Relaxed structures: K2AgBi

In K2AgBi, a fraction x of the Ag atoms was replaced by Au. Every composition used one cell of 8 atoms with 2 of these sites, and the atoms and the lattice relaxed.

K2AgBi (Cmcm), relaxed in LDA (VASP):
{"group": "Cmcm", "cell": {"a": 10.391, "b": 8.181, "c": 6.151}, "sites": [["Ag", "4b", 0, 0.5, 0], ["Bi", "4c", 0, 0.2237, 0.25], ["K", "8g", 0.1737, 0.1544, 0.75]]}

K4AgAuBi2 (C2/m), relaxed in LDA (VASP):
{"group": "C2/m", "cell": {"a": 8.003, "b": 10.402, "c": 6.222, "beta": 90.51}, "sites": [["Ag", "2b", 0, 0.5, 0], ["Au", "2d", 0, 0.5, 0.5], ["Bi", "4i", 0.2196, 0, 0.2469], ["K", "8j", 0.1647, 0.173, 0.7453]]}

K2AuBi (Cmcm), relaxed in PBE (Quantum ESPRESSO):
{"group": "Cmcm", "cell": {"a": 10.859, "b": 7.923, "c": 6.863}, "sites": [["Au", "4b", 0, 0.5, 0], ["Bi", "4c", 0, 0.2239, 0.25], ["K", "8g", 0.1708, 0.1822, 0.75]]}

K2AuBi (Cmcm), relaxed in LDA (VASP):
{"group": "Cmcm", "cell": {"a": 10.438, "b": 7.756, "c": 6.39}, "sites": [["Au", "4b", 0, 0.5, 0], ["Bi", "4c", 0, 0.2157, 0.25], ["K", "8g", 0.1712, 0.18, 0.75]]}
